Trigonal AgSbSn2O6 from first principles

This crystal was modelled from AgSbTi2O6 (R3; itself made from CdTiO3 by substitution) by replacing Ti by Sn.

Method
PBE: plane-wave DFT (VASP), gave the structure
CHGNet 0.3.0: machine-learned potential, relaxed for itself

Computing times, on virtual CPUs of a shared server
Method | k-points | One run
PBE (VASP) | 8×8×8 | 2.5 min on 4 CPUs
TPSS (VASP) | 8×8×8 | 10 min on 4 CPUs
CHGNet 0.3.0 | n/a | under 1 s on 1 CPU
One run is the wall time to compute the 10-atom cell from scratch, at fixed geometry with those k-points, plus any analysis of its bands, orbitals and charges, which differs between methods.

Spin-orbit coupling is left out of the properties listed below, though the crystal holds Sb.

Structure
The crystal is trigonal (R3). Its primitive cell in POSCAR format:
AgSbSn2O6
1.0
2.7799 1.605 -5.5508
0 -3.21 -5.5508
-2.7799 1.605 -5.5508
O Sn Ag Sb
6 2 1 1
Direct
0.8165 0.4387 0.0347
0.4387 0.0347 0.8165
0.0347 0.8165 0.4387
0.2336 0.5618 0.9076
0.9076 0.2336 0.5618
0.5618 0.9076 0.2336
0.835 0.835 0.835
0.1584 0.1584 0.1584
0.3865 0.3865 0.3865
0.6272 0.6272 0.6272

Ag has 3 O at 2.29 Å; Sn has 6 O at 2.03 to 2.22 Å; Sb has 3 O at 2.12 Å.

Properties
Property | PBE | CHGNet 0.3.0
Band gap (eV) | 1.59 | n/a
Formation energy (eV/atom) | −1.228 | n/a
Volume per atom (Å³) | 14.86 | 15.10
Bulk modulus (GPa) | n/a | 76
Harmonic-mean electron mass (m_e) | 0.403 | n/a

In PBE the gap is indirect; the valence edge is mainly O p and Ag d.

Stability
At 0 K, CHGNet 0.3.0 finds no imaginary vibration in a supercell of 80 atoms.